Crystal record: Sc5O2 (C2/c)

The starting structure is a calculated one from the Alexandria database (agm003288196).

How was it computed?
Structure relaxed by r2SCAN in our DFT code. Relaxed separately: PBEsol (our DFT code), the machine-learned potential SevenNet-l3i5 and the hybrid HSEsol (our DFT code).

Computing times, on virtual CPUs of a shared AMD EPYC server
Method | k-points | One run
r2SCAN (our DFT code) | 6×6×5 | 1.7 min on 1 CPU
r2SCAN (VASP) | 6×6×5 | not given
PBEsol (our DFT code) | 6×6×5 | 56 s on 2 CPUs
MS0 (VASP) | 6×6×5 | not given
r2SCAN (our DFT code, second run) | 6×6×5 | 76 s on 1 CPU
HSEsol (our DFT code) | 6×6×5 | 72 s on 8 CPUs
HSE06 (our DFT code) | 6×6×5 | 70 s on 8 CPUs
SevenNet-l3i5 | n/a | under 1 s on 1 CPU
One run is the wall time to compute the 14-atom cell from scratch, at fixed geometry with those k-points, plus any analysis of its bands, orbitals and charges, which differs between methods.

HSEsol tends to make a metal's bands too wide and its moments too large, so a GGA is often nearer to measurement. HSEsol is HSE06's screened hybrid on PBEsol in place of PBE. The density of states is a broadened average over interpolated bands, and can be 20% or more from the value at the Fermi level itself. The k-mesh alone can make changes of about 3% in the density of states, so its trend here is hardly resolved.

Where are the atoms?
data_Sc5O2
_symmetry_space_group_name_H-M 'C2/c'
_symmetry_Int_Tables_number 15
_cell_length_a 14.259
_cell_length_b 5.536
_cell_length_c 6.127
_cell_angle_alpha 90
_cell_angle_beta 104.53
_cell_angle_gamma 90
loop_
_atom_site_label
_atom_site_fract_x
_atom_site_fract_y
_atom_site_fract_z
O1 0.1515 0.2475 0.3059
Sc1 0 0.0947 0.25
Sc2 0.3972 0.0714 0.0335
Sc3 0.2026 0.0659 0.6361

What is known of its stability?
At 0 K, PBEsol finds no imaginary vibration at the zone centre.

What does the calculation predict?
Property | Method and value
Formation energy (eV/atom) | r2SCAN gives −1.793, PBEsol gives −1.736, SevenNet-l3i5 gives −1.818
Bulk modulus (GPa) | PBEsol gives 102, SevenNet-l3i5 gives 143
Density of states within 0.4 eV of E_F (states/eV per atom) | r2SCAN gives 0.99, PBEsol gives 1.06, HSEsol gives 0.67
Shear modulus (GPa) | PBEsol gives 58, SevenNet-l3i5 gives 64